Relaxed structures: CaP

In CaP, every Ca atom was replaced by Sr or Ba. Each began in the structure of CaP, and the atoms and the lattice relaxed within its symmetry.

CaP (P-6m2), relaxed in r2SCAN (VASP):
{"group": "P-6m2", "cell": {"a": 4.477, "c": 5.608}, "sites": [["Ca", "1a", 0, 0, 0], ["Ca", "1d", "1/3", "2/3", 0.5], ["P", "2i", "2/3", "1/3", 0.2091]]}

CaP (P-6m2), relaxed in OFR2 (VASP):
{"group": "P-6m2", "cell": {"a": 4.432, "c": 5.55}, "sites": [["Ca", "1a", 0, 0, 0], ["Ca", "1d", "1/3", "2/3", 0.5], ["P", "2i", "2/3", "1/3", 0.2135]]}

SrP (P-6m2), relaxed in r2SCAN (VASP):
{"group": "P-6m2", "cell": {"a": 4.762, "c": 5.871}, "sites": [["P", "2i", "2/3", "1/3", 0.201], ["Sr", "1a", 0, 0, 0], ["Sr", "1d", "1/3", "2/3", 0.5]]}

SrP (P-6m2), relaxed in OFR2 (VASP):
{"group": "P-6m2", "cell": {"a": 4.718, "c": 5.813}, "sites": [["P", "2i", "2/3", "1/3", 0.2048], ["Sr", "1a", 0, 0, 0], ["Sr", "1d", "1/3", "2/3", 0.5]]}

BaP (P-6m2), relaxed in OFR2 (VASP):
{"group": "P-6m2", "cell": {"a": 5.022, "c": 5.969}, "sites": [["Ba", "1a", 0, 0, 0], ["Ba", "1d", "1/3", "2/3", 0.5], ["P", "2i", "2/3", "1/3", 0.197]]}

BaP (P-6m2), held on the lattice of CaP, relaxed in r2SCAN (VASP):
{"group": "P-6m2", "cell": {"a": 4.477, "c": 5.604}, "sites": [["Ba", "1a", 0, 0, 0], ["Ba", "1d", "1/3", "2/3", 0.5], ["P", "2i", "2/3", "1/3", 0.2048]]}

BaP (P-6m2), held on the lattice of CaP, relaxed in PBEsol (VASP):
{"group": "P-6m2", "cell": {"a": 4.434, "c": 5.491}, "sites": [["Ba", "1a", 0, 0, 0], ["Ba", "1d", "1/3", "2/3", 0.5], ["P", "2i", "2/3", "1/3", 0.2084]]}

BaP (P-6m2), held on the lattice of CaP, relaxed in OFR2 (VASP):
{"group": "P-6m2", "cell": {"a": 4.432, "c": 5.544}, "sites": [["Ba", "1a", 0, 0, 0], ["Ba", "1d", "1/3", "2/3", 0.5], ["P", "2i", "2/3", "1/3", 0.2092]]}
